Relaxed structures: Ca2Si3C

A uniaxial stress strained Ca2Si3C along [1-100]. Positive strain is tensile. Indices refer to the conventional cell of the ordered crystal (R32). The atoms and the rest of the lattice relaxed, so that the only stress is the imposed one.

Ca2Si3C (R32), -2.4% uniaxial strain along [1-100], relaxed in PBE (VASP):
{"group": "C2", "cell": {"a": 8.63, "b": 8.46, "c": 5.853, "beta": 93.36}, "sites": [["C", "4c", 0.2103, 0.5057, 0.2842], ["Ca", "2a", 0, 0.9977, 0], ["Ca", "2b", 0, 0.2579, 0.5], ["Ca", "4c", 0.1207, 0.6152, 0.7388], ["Si", "4c", 0.1322, 0.3424, 0.0682], ["Si", "4c", 0.1385, 0.9269, 0.4805], ["Si", "4c", 0.2016, 0.7321, 0.2127]]}

Ca2Si3C (R32), -1.2% uniaxial strain along [1-100], relaxed in PBE (VASP):
{"group": "C2", "cell": {"a": 8.614, "b": 8.41, "c": 5.922, "beta": 92.78}, "sites": [["C", "4c", 0.2109, 0.5023, 0.2866], ["Ca", "2a", 0, 0.999, 0], ["Ca", "2b", 0, 0.2605, 0.5], ["Ca", "4c", 0.12, 0.6177, 0.7387], ["Si", "4c", 0.1317, 0.3429, 0.0671], ["Si", "4c", 0.139, 0.9274, 0.477], ["Si", "4c", 0.203, 0.73, 0.2125]]}

Ca2Si3C (R32), +1.2% uniaxial strain along [1-100], relaxed in PBE (VASP):
{"group": "C2", "cell": {"a": 8.578, "b": 8.306, "c": 6.069, "beta": 91.72}, "sites": [["C", "4c", 0.213, 0.4976, 0.2892], ["Ca", "2a", 0, 0.001, 0], ["Ca", "2b", 0, 0.2621, 0.5], ["Ca", "4c", 0.1189, 0.6213, 0.739], ["Si", "4c", 0.1314, 0.3443, 0.0667], ["Si", "4c", 0.1402, 0.9275, 0.4731], ["Si", "4c", 0.2051, 0.7278, 0.2116]]}

Ca2Si3C (R32), +2.4% uniaxial strain along [1-100], relaxed in PBE (VASP):
{"group": "C2", "cell": {"a": 8.564, "b": 8.253, "c": 6.144, "beta": 91.23}, "sites": [["C", "4c", 0.2145, 0.4953, 0.2896], ["Ca", "2a", 0, 0.0018, 0], ["Ca", "2b", 0, 0.2629, 0.5], ["Ca", "4c", 0.1186, 0.623, 0.7397], ["Si", "4c", 0.1314, 0.345, 0.0664], ["Si", "4c", 0.1409, 0.9275, 0.4718], ["Si", "4c", 0.2062, 0.7269, 0.2111]]}

Ca2Si3C (R32), +2.4% uniaxial strain along [1-100], other dimensions held, relaxed in PBE (VASP):
{"group": "C2", "cell": {"a": 8.661, "b": 8.358, "c": 6.088, "beta": 90.96}, "sites": [["C", "4c", 0.2142, 0.4965, 0.2881], ["Ca", "2a", 0, 0.001, 0], ["Ca", "2b", 0, 0.2626, 0.5], ["Ca", "4c", 0.1201, 0.6227, 0.7396], ["Si", "4c", 0.1309, 0.3448, 0.0657], ["Si", "4c", 0.1409, 0.9278, 0.474], ["Si", "4c", 0.2049, 0.7264, 0.2127]]}
